Monoclinic WGe2SiO8 from first principles

WGe2SiO8 was derived from SnGe2SiO8 (C2; itself made from SiO2 by substitution) by replacing Sn by W.

PBEsol: plane-wave DFT (VASP), gave the structure
HSE06@PBE: hybrid DFT (GPAW), at the PBEsol geometry
PET-OMat-S: machine-learned potential, relaxed for itself

Computing times, on virtual CPUs of a shared server
Method | k-points | One run
PBEsol (VASP) | 5×5×3 | not given
r2SCAN (VASP) | 5×5×3 | not given
HSE06@PBE (GPAW) | 3×3×2 | 2.6 min on 4 CPUs
PET-OMat-S | n/a | under 1 s on 1 CPU
One run is the wall time to compute the 12-atom cell from scratch, at fixed geometry with those k-points, plus any analysis of its bands, orbitals and charges, which differs between methods.

An atom moved by 1.1 Å as the cell relaxed, so its bonds may not be those that it was built with. The cell's proportions changed by 29% as it relaxed. Spin-orbit coupling is left out of the properties listed below, though the crystal holds W.

The crystal is monoclinic (C2). Its primitive cell in extended XYZ format, in Å:
12
Lattice="3.9963 3.1025 0.0735 3.9963 -3.1025 0.0735 -0.1644 0 -8.0798" pbc="T T T"
O 4.993 1.604 -5.45
O 3.649 -2.178 -1.235
O 2.835 1.604 -2.482
O 2.551 -0.328 -7.635
O 4.179 -2.178 -6.698
O 2.425 0.928 -5.048
O 5.277 -0.328 -0.298
O 5.403 0.928 -2.885
Si 3.996 -1.267 0.074
Ge 6.273 -0.005 -1.692
Ge 1.555 -0.005 -6.241
W 3.914 1.224 -3.966

Property | Method and value
Band gap (eV) | PBEsol gives 1.43, HSE06@PBE gives 2.74
Formation energy (eV/atom) | PBEsol gives −1.880
Volume per atom (Å³) | PBEsol gives 16.69, PET-OMat-S gives 17.33
Bulk modulus (GPa) | PET-OMat-S gives 10

In PBEsol the gap is indirect; the valence edge is mainly W d; the conduction edge is mainly W d. Local-orbital PBEsol in the program SIESTA disagrees on the volume per atom, giving 14.74 Å³.

At 0 K, PET-OMat-S finds no imaginary vibration in a supercell of 48 atoms.